Pb2HfO4 (P42/mbc)

Pb2HfO4 was modelled from Sn2TiO4 (P42/mbc) by replacing Ti by Hf, then replacing Sn by Pb.

How was it computed?
r2SCAN: meta-GGA DFT (our DFT code), gave the structure
HSE06: hybrid DFT (VASP), at the r2SCAN geometry
PBEsol: plane-wave DFT (our DFT code), relaxed for itself

Computing times, on virtual CPUs of a shared Intel Xeon server
Method | k-points | One run
r2SCAN (our DFT code) | 2×2×3 | 1.7 min on 2 CPUs
PBEsol (our DFT code) | 2×2×3 | 77 s on 2 CPUs
r2SCAN+rVV10 (our DFT code) | 2×2×3 | 64 s on 2 CPUs
HSE06 (VASP) | 1×1×2 | not given
r2SCANh (VASP) | 1×1×2 | not given
One run is the wall time to compute the 28-atom cell from scratch, at fixed geometry with those k-points, plus any analysis of its bands, orbitals and charges, which differs between methods.

The HSE06 k-mesh misses a band edge, which was reached by a step of 0.11 eV along the r2SCAN bands. Spin-orbit coupling is left out of the properties listed below, though the crystal holds Pb.

Where are the atoms?
{"space_group": "P42/mbc (No. 135)", "abc_angstrom": [8.896, 8.896, 6.384], "angles": [90, 90, 90], "sites": [["O", "8g", 0.1657, 0.3343, 0.25], ["O", "8h", 0.4047, 0.1207, 0], ["Hf", "4d", 0, 0.5, 0.25], ["Pb", "8h", 0.1488, 0.1627, 0]]}

What is known of its stability?
At 0 K, r2SCAN finds no imaginary vibration at the zone centre, though PBEsol finds almost no stiffness against one strain.

What does the calculation predict?
Property | Method and value
Band gap (eV) | r2SCAN gives 2.72, HSE06 gives 3.27, PBEsol gives 2.26
Formation energy (eV/atom) | r2SCAN gives −2.330, PBEsol gives −2.141
Volume per atom (Å³) | r2SCAN gives 18.04, PBEsol gives 17.84
Mean static permittivity | r2SCAN gives 15.9, PBEsol gives 17.2
Harmonic-mean electron mass (m_e) | r2SCAN gives 0.511, PBEsol gives 0.496

In r2SCAN the gap is indirect; the valence edge is mainly O p and Pb s; the conduction edge is mainly Pb p.